PtNiSi (P63/mmc)

PtNiSi was built from PdNiSi (P63/mmc; itself made from Ni2Si by substitution) by replacing Pd by Pt.

Method
The geometry is from PBEsol (VASP, 450 eV cutoff) under symmetry constraints. Single-point runs followed with rSCAN (GPAW). Values from the machine-learned potential PET-OMat-S follow a separate relaxation.

Computing times, on virtual CPUs of a shared server
Method | k-points | One run
PBEsol (VASP) | 10×10×7 | not given
rSCAN (GPAW) | 10×10×7 | 2.4 min on 4 CPUs
PET-OMat-S | n/a | under 1 s on 1 CPU
One run is the wall time to compute the 6-atom cell from scratch, at fixed geometry with those k-points, plus any analysis of its bands, orbitals and charges, which differs between methods.

A machine-learned potential finds that this structure, once disturbed, distorts and gains at least 139 meV per atom. The density of states is a broadened average over interpolated bands, and can be 20% or more from the value at the Fermi level itself. The properties listed below are for a state with no moment on Ni.

Structure
data_PtNiSi
_symmetry_space_group_name_H-M 'P63/mmc'
_symmetry_Int_Tables_number 194
_cell_length_a 3.98
_cell_length_b 3.98
_cell_length_c 5.421
_cell_angle_alpha 90
_cell_angle_beta 90
_cell_angle_gamma 120
loop_
_atom_site_label
_atom_site_fract_x
_atom_site_fract_y
_atom_site_fract_z
Si1 0.6667 0.3333 0.25
Ni1 0.3333 0.6667 0.25
Pt1 0 0 0

Stability
At 0 K, local-orbital revPBE in the program SIESTA finds it unstable, with imaginary vibration at the zone centre (down to 77i cm⁻¹).

Properties
Property | Method and value
Formation energy (eV/atom) | PBEsol gives −0.536, PET-OMat-S gives −0.487
Volume per atom (Å³) | PBEsol gives 12.39, PET-OMat-S gives 12.83
Bulk modulus (GPa) | PET-OMat-S gives 201
Density of states at E_F (states/eV per atom) | PBEsol gives 0.55, rSCAN gives 0.49
Highest phonon at Γ (cm⁻¹) | PET-OMat-S gives 369

It has no band gap in PBEsol, and the states at the Fermi level are mainly Ni d and Pt d.